Relaxed structures: Sc4Sb3Se

In Sc4Sb3Se, every Sc atom was replaced by Al or In. Each began in the structure of Sc4Sb3Se, and the atoms and the lattice relaxed within its symmetry.

Sc4Sb3Se (Cmmm), relaxed in BEEF-vdW (VASP):
{"group": "Cmmm", "cell": {"a": 8.242, "b": 11.626, "c": 4.106}, "sites": [["Sb", "2c", 0, 0.5, 0.5], ["Sb", "4e", 0.25, 0.25, 0], ["Sc", "4g", 0.2442, 0, 0], ["Sc", "4j", 0, 0.246, 0.5], ["Se", "2d", 0, 0, 0.5]]}

Al4Sb3Se (Cmmm), unstable to distortion according to a learned potential, relaxed in PBEsol (VASP):
{"group": "Cmmm", "cell": {"a": 8.096, "b": 11.198, "c": 3.928}, "sites": [["Al", "4g", 0.2461, 0, 0], ["Al", "4j", 0, 0.2468, 0.5], ["Sb", "2c", 0, 0.5, 0.5], ["Sb", "4e", 0.25, 0.25, 0], ["Se", "2d", 0, 0, 0.5]]}

Al4Sb3Se (Cmmm), unstable to distortion according to a learned potential, relaxed in BEEF-vdW (VASP):
{"group": "Cmmm", "cell": {"a": 8.204, "b": 11.359, "c": 3.992}, "sites": [["Al", "4g", 0.2478, 0, 0], ["Al", "4j", 0, 0.2475, 0.5], ["Sb", "2c", 0, 0.5, 0.5], ["Sb", "4e", 0.25, 0.25, 0], ["Se", "2d", 0, 0, 0.5]]}

In4Sb3Se (Cmmm), relaxed in PBEsol (VASP):
{"group": "Cmmm", "cell": {"a": 8.53, "b": 11.967, "c": 4.187}, "sites": [["In", "4g", 0.2457, 0, 0], ["In", "4j", 0, 0.2477, 0.5], ["Sb", "2c", 0, 0.5, 0.5], ["Sb", "4e", 0.25, 0.25, 0], ["Se", "2d", 0, 0, 0.5]]}

In4Sb3Se (Cmmm), relaxed in BEEF-vdW (VASP):
{"group": "Cmmm", "cell": {"a": 8.785, "b": 12.323, "c": 4.312}, "sites": [["In", "4g", 0.2463, 0, 0], ["In", "4j", 0, 0.2482, 0.5], ["Sb", "2c", 0, 0.5, 0.5], ["Sb", "4e", 0.25, 0.25, 0], ["Se", "2d", 0, 0, 0.5]]}

Al4Sb3Se (Cmmm), held on the lattice of Sc4Sb3Se, relaxed in r2SCAN (VASP):
{"group": "Cmmm", "cell": {"a": 8.208, "b": 11.579, "c": 4.09}, "sites": [["Al", "4g", 0.2497, 0.5, 0], ["Al", "4j", 0, 0.2489, 0.5], ["Sb", "2c", 0, 0.5, 0.5], ["Sb", "4e", 0.25, 0.25, 0], ["Se", "2d", 0, 0, 0.5]]}

Al4Sb3Se (Cmmm), held on the lattice of Sc4Sb3Se, relaxed in PBEsol (VASP):
{"group": "Cmmm", "cell": {"a": 8.098, "b": 11.423, "c": 4.034}, "sites": [["Al", "4g", 0.2469, 0, 0], ["Al", "4j", 0, 0.2469, 0.5], ["Sb", "2c", 0, 0.5, 0.5], ["Sb", "4e", 0.25, 0.25, 0], ["Se", "2d", 0, 0, 0.5]]}

Al4Sb3Se (Cmmm), held on the lattice of Sc4Sb3Se, relaxed in BEEF-vdW (VASP):
{"group": "Cmmm", "cell": {"a": 8.242, "b": 11.626, "c": 4.106}, "sites": [["Al", "4g", 0.2487, 0, 0], ["Al", "4j", 0, 0.2477, 0.5], ["Sb", "2c", 0, 0.5, 0.5], ["Sb", "4e", 0.25, 0.25, 0], ["Se", "2d", 0, 0, 0.5]]}
